Monoclinic FeMoSe4 from first principles

FeMoSe4 was derived from CuMoO4 (P-1) by replacing O by Se, then replacing Cu by Fe.

How was it computed?
PBEsol: plane-wave DFT, gave the structure
PET-OMat-S: machine-learned potential, relaxed for itself
r2SCAN: meta-GGA DFT, relaxed for itself
HSE06: hybrid DFT, relaxed for itself

Computing times, on virtual CPUs of a shared AMD EPYC server
Method | k-points | One run
PBEsol | 6×5×4 | 1.7 min on 1 CPU
r2SCAN | 6×5×4 | 64 s on 1 CPU
HSE06 | 6×5×4 | 72 s on 6 CPUs
PET-OMat-S | n/a | under 1 s on 1 CPU
PBEsol+DMFT (w2dynamics) | 8×6×6 | not given
One run is the wall time to compute the 12-atom cell from scratch, at fixed geometry with those k-points, plus any analysis of its bands, orbitals and charges, which differs between methods. DMFT's k-points and times are for primitive cells, which can have fewer atoms, and one run covers its bands and all the iterations of its loop.

The properties listed below are for a state with no moment on Fe. HSE06 tends to make a metal's bands too wide and its moments too large, so a GGA is often nearer to measurement. The density of states is a broadened average over interpolated bands, and can be 20% or more from the value at the Fermi level itself.

Where are the atoms?
data_FeMoSe4
_symmetry_space_group_name_H-M 'P2/c'
_symmetry_Int_Tables_number 13
_cell_length_a 5.227
_cell_length_b 6.845
_cell_length_c 5.958
_cell_angle_alpha 90
_cell_angle_beta 90.97
_cell_angle_gamma 90
loop_
_atom_site_label
_atom_site_fract_x
_atom_site_fract_y
_atom_site_fract_z
Se1 0.2677 0.6035 0.0653
Se2 0.2032 0.1226 0.0714
Fe1 0 0.3769 0.25
Mo1 0.5 0.107 0.75

What does the calculation predict?
Property | PBEsol | PET-OMat-S | r2SCAN | HSE06
Formation energy (eV/atom) | −0.369 | −0.276 | −0.276 | −0.164
Volume per atom (Å³) | 17.76 | 18.54 | 18.42 | 17.84
Bulk modulus (GPa) | 117 | 97 | n/a | n/a
Density of states within 0.4 eV of E_F (states/eV per atom) | 0.56 | n/a | 0.51 | n/a
Shear modulus (GPa) | 77 | 63 | n/a | n/a
Debye temperature from elasticity (K) | 411 | 376 | n/a | n/a
Highest phonon at Γ (cm⁻¹) | 300 | 287 | 290 | n/a

It has no band gap in PBEsol, and the states at the Fermi level are mainly Fe d, Se p and Mo d. Dynamical mean-field theory (PBEsol+DMFT in w2dynamics; U = 6.6 eV and J = 0.82 eV on Fe d; U = 3.2 eV and J = 0.53 eV on Mo d; a static U of 3 eV on Se p) describes the paramagnet at 600 K. Such results depend on U and J, and some true Mott insulators stay metals. The paramagnet is a Fermi liquid. It has a mass enhancement of 1.3 and no large unscreened d moment.

What is known of its stability?
At 0 K, PBEsol finds no imaginary vibration at the zone centre.